Relaxed structures: Ba3SnO

One point defect at a time was put into Ba3SnO: O vacancy; Ba vacancy (13-fold site); Ba vacancy (12-fold site). The perfect cell has 30 atoms. Its lattice was held, and the atoms relaxed.

Ba3SnO (Imma), relaxed in r2SCAN+rVV10:
{"group": "Imma", "cell": {"a": 7.686, "b": 10.867, "c": 7.697}, "sites": [["Ba", "4e", 0, 0.25, 0.9754], ["Ba", "8g", 0.25, 0.0123, 0.25], ["O", "4a", 0, 0, 0], ["Sn", "4e", 0, 0.25, 0.4995]]}

A neutral O vacancy in Ba3SnO (Imma), 30-atom cell, spin-polarized, relaxed in r2SCAN:
{"group": "C2/m", "cell": {"a": 13.4, "b": 23.194, "c": 7.744, "beta": 125.31}, "sites": [["Ba", "4i", 0.2359, 0.5, 0.7007], ["Ba", "8j", 0.0166, 0.2511, 0.7657], ["Ba", "8j", 0.0168, 0.0879, 0.7568], ["Ba", "8j", 0.0186, 0.4158, 0.7723], ["Ba", "8j", 0.2473, 0.3315, 0.2811], ["O", "2d", 0, 0.5, 0.5], ["O", "4g", 0, 0.333, 0], ["O", "4h", 0, 0.1663, 0.5], ["Sn", "4i", 0.2478, 0, 0.7495], ["Sn", "8j", 0.2489, 0.1661, 0.2477]]}

A neutral O vacancy in Ba3SnO (Imma), 30-atom cell, spin-polarized, relaxed in PBEsol:
{"group": "C2/m", "cell": {"a": 13.202, "b": 22.865, "c": 7.633, "beta": 125.32}, "sites": [["Ba", "4i", 0.2366, 0.5, 0.7141], ["Ba", "8j", 0.0103, 0.2509, 0.7594], ["Ba", "8j", 0.0106, 0.0876, 0.7516], ["Ba", "8j", 0.0117, 0.4158, 0.7651], ["Ba", "8j", 0.2475, 0.3316, 0.2688], ["O", "2d", 0, 0.5, 0.5], ["O", "4g", 0, 0.333, 0], ["O", "4h", 0, 0.1659, 0.5], ["Sn", "4i", 0.2481, 0, 0.7485], ["Sn", "8j", 0.2491, 0.1661, 0.2492]]}

A neutral O vacancy in Ba3SnO (Imma), 30-atom cell, spin-polarized, relaxed in r2SCAN+rVV10:
{"group": "C2/m", "cell": {"a": 13.316, "b": 23.057, "c": 7.697, "beta": 125.31}, "sites": [["Ba", "4i", 0.2369, 0.5, 0.7063], ["Ba", "8j", 0.0144, 0.251, 0.7634], ["Ba", "8j", 0.0144, 0.0876, 0.7554], ["Ba", "8j", 0.0161, 0.4159, 0.7695], ["Ba", "8j", 0.2475, 0.3316, 0.2768], ["O", "2d", 0, 0.5, 0.5], ["O", "4g", 0, 0.333, 0], ["O", "4h", 0, 0.1661, 0.5], ["Sn", "4i", 0.2478, 0, 0.7489], ["Sn", "8j", 0.249, 0.1661, 0.2483]]}

A neutral Ba vacancy (13-fold site) in Ba3SnO (Imma), 30-atom cell, relaxed in r2SCAN:
{"group": "Imm2", "cell": {"a": 10.935, "b": 23.194, "c": 7.744}, "sites": [["Ba", "2b", 0, 0.5, 0.7563], ["Ba", "4d", 0, 0.1703, 0.7562], ["Ba", "4d", 0, 0.3416, 0.2476], ["Ba", "8e", 0.2275, 0.08, 0.4904], ["Ba", "8e", 0.2318, 0.0798, 0.0102], ["Ba", "8e", 0.2481, 0.2498, 0.5007], ["O", "4c", 0.2359, 0.5, 0.7512], ["O", "8e", 0.2458, 0.1654, 0.7502], ["Sn", "2a", 0, 0, 0.752], ["Sn", "2b", 0, 0.5, 0.2522], ["Sn", "4d", 0, 0.1755, 0.25], ["Sn", "4d", 0, 0.3336, 0.7506]]}

A neutral Ba vacancy (13-fold site) in Ba3SnO (Imma), 30-atom cell, relaxed in PBEsol:
{"group": "Imm2", "cell": {"a": 10.772, "b": 22.865, "c": 7.633}, "sites": [["Ba", "2b", 0, 0.5, 0.765], ["Ba", "4d", 0, 0.1707, 0.7637], ["Ba", "4d", 0, 0.3416, 0.2424], ["Ba", "8e", 0.224, 0.0804, 0.4896], ["Ba", "8e", 0.2351, 0.0796, 0.0087], ["Ba", "8e", 0.2451, 0.2497, 0.4999], ["O", "4c", 0.2368, 0.5, 0.752], ["O", "8e", 0.2464, 0.1653, 0.7492], ["Sn", "2a", 0, 0, 0.7548], ["Sn", "2b", 0, 0.5, 0.2553], ["Sn", "4d", 0, 0.1757, 0.2488], ["Sn", "4d", 0, 0.334, 0.7499]]}

A neutral Ba vacancy (13-fold site) in Ba3SnO (Imma), 30-atom cell, relaxed in r2SCAN+rVV10:
{"group": "Imm2", "cell": {"a": 10.867, "b": 23.057, "c": 7.697}, "sites": [["Ba", "2a", 0, 0, 0.2472], ["Ba", "4d", 0, 0.1584, 0.7502], ["Ba", "4d", 0, 0.3297, 0.2472], ["Ba", "8e", 0.2287, 0.42, 0.5091], ["Ba", "8e", 0.2302, 0.4201, 0.9895], ["Ba", "8e", 0.2493, 0.2501, 0.4992], ["O", "4c", 0.2366, 0, 0.2489], ["O", "8e", 0.2461, 0.3348, 0.2492], ["Sn", "2a", 0, 0, 0.7485], ["Sn", "2b", 0, 0.5, 0.2485], ["Sn", "4d", 0, 0.1662, 0.2492], ["Sn", "4d", 0, 0.3245, 0.7494]]}

A neutral Ba vacancy (12-fold site) in Ba3SnO (Imma), 30-atom cell, relaxed in r2SCAN:
{"group": "C2", "cell": {"a": 24.453, "b": 10.935, "c": 7.744, "beta": 108.46}, "sites": [["Ba", "2a", 0, 0.9204, 0], ["Ba", "2b", 0, 0.4176, 0.5], ["Ba", "2b", 0, 0.9158, 0.5], ["Ba", "4c", 0.0751, 0.6545, 0.8459], ["Ba", "4c", 0.0765, 0.1801, 0.8408], ["Ba", "4c", 0.1542, 0.416, 0.175], ["Ba", "4c", 0.1638, 0.9171, 0.1731], ["Ba", "4c", 0.1694, 0.915, 0.6882], ["Ba", "4c", 0.1707, 0.4205, 0.6825], ["Ba", "4c", 0.2493, 0.1671, 0.5029], ["O", "4c", 0.0826, 0.9159, 0.8434], ["O", "4c", 0.0899, 0.4173, 0.8206], ["O", "4c", 0.2491, 0.4169, 0.4915], ["Sn", "4c", 0.0858, 0.1579, 0.3519], ["Sn", "4c", 0.0861, 0.676, 0.3518], ["Sn", "4c", 0.2493, 0.1674, 0.9994]]}

A neutral Ba vacancy (12-fold site) in Ba3SnO (Imma), 30-atom cell, relaxed in PBEsol:
{"group": "C2", "cell": {"a": 24.105, "b": 10.772, "c": 7.633, "beta": 108.46}, "sites": [["Ba", "2a", 0, 0.9251, 0], ["Ba", "2b", 0, 0.4169, 0.5], ["Ba", "2b", 0, 0.9144, 0.5], ["Ba", "4c", 0.0741, 0.6553, 0.8485], ["Ba", "4c", 0.0779, 0.179, 0.838], ["Ba", "4c", 0.1533, 0.4143, 0.1761], ["Ba", "4c", 0.1639, 0.9165, 0.1746], ["Ba", "4c", 0.17, 0.9124, 0.6901], ["Ba", "4c", 0.1711, 0.4258, 0.684], ["Ba", "4c", 0.2483, 0.167, 0.5069], ["O", "4c", 0.0829, 0.9146, 0.8434], ["O", "4c", 0.0897, 0.4176, 0.821], ["O", "4c", 0.2489, 0.4166, 0.4904], ["Sn", "4c", 0.0854, 0.1566, 0.3528], ["Sn", "4c", 0.0864, 0.6768, 0.3534], ["Sn", "4c", 0.2483, 0.1681, 0.9987]]}
